Crystal record: CsRbCuAuCl6 (I-4m2)

This crystal was modelled from Cs2CuAuCl6 (I4/mmm) by replacing 50% of the Cs by Rb in an ordered pattern.

We optimised the atoms and lattice with plane-wave HSE06 in VASP, keeping the symmetry. We then ran PBEsol+U (Quantum ESPRESSO; U = 6 eV on Cu 3d with atomic projectors) on the result. For comparison we relaxed it with r2SCAN (VASP).

Computing times, on virtual CPUs of a shared Intel Xeon server
Method | k-points | One run
HSE06 (VASP) | 2×2×2 | not given
r2SCAN (VASP) | 5×5×5 | not given
PBEsol+U (Quantum ESPRESSO) | 5×5×5 | 6.6 min on 4 CPUs
mBJ (VASP) | 5×5×5 | not given
TASK (GPAW) | 5×5×5 | not given
LC-ωPBE (VASP) | 3×3×3 | not given
One run is the wall time to compute the 10-atom cell from scratch, at fixed geometry with those k-points, plus any analysis of its bands, orbitals and charges, which differs between methods. Semilocal runs correct the energies, forces and stresses of HSE06 (VASP) for a coarse k-mesh, and a single run's time leaves them out.

Optical values are for the mean permittivity over polarisations, from direct transitions, broadened by 0.1 eV or more, and lack excitons, local fields and phonons. They have a k-mesh of their own (8×8×8), which can leave them a few per cent off. For HSE06 they come from its own bands, often on a coarser mesh. The onset of absorption is not the band gap. In tests on known crystals, it was typically 23% too low in PBEsol and 8% too low in r2SCAN, but 9% too high with the hybrid HSE06. The HSE06 k-mesh is coarse, which can put its gap about 0.05 eV off.

Band gap (eV): HSE06 gives 1.36, r2SCAN gives 0.41, PBEsol+U gives 1.08
Formation energy (eV/atom): HSE06 gives −1.169, r2SCAN gives −1.314
Volume per atom (Å³): HSE06 gives 29.58, r2SCAN gives 27.38
Onset of strong absorption (10 per μm), in eV: HSE06 gives 1.41, r2SCAN gives 0.52

LC-ωPBE typically makes a semiconductor's gap 4.5 eV too wide. The hybrid LC-ωPBE in the program VASP disagrees on the band gap, giving 5.92 eV. Local-orbital PBEsol+D3(BJ) in the program SIESTA disagrees on the volume per atom, giving 24.70 Å³.

At 0 K, the machine-learned potential MACE-MPA-0 finds almost no stiffness against one strain.

data_CsRbCuAuCl6
_symmetry_space_group_name_H-M 'I-4m2'
_symmetry_Int_Tables_number 119
_cell_length_a 7.353
_cell_length_b 7.353
_cell_length_c 10.944
_cell_angle_alpha 90
_cell_angle_beta 90
_cell_angle_gamma 90
loop_
_atom_site_label
_atom_site_fract_x
_atom_site_fract_y
_atom_site_fract_z
Cl1 0 0 0.1964
Cl2 0.2778 0.2778 0
Cu1 0 0 0
Rb1 0 0.5 0.25
Cs1 0.5 0 0.25
Au1 0 0 0.5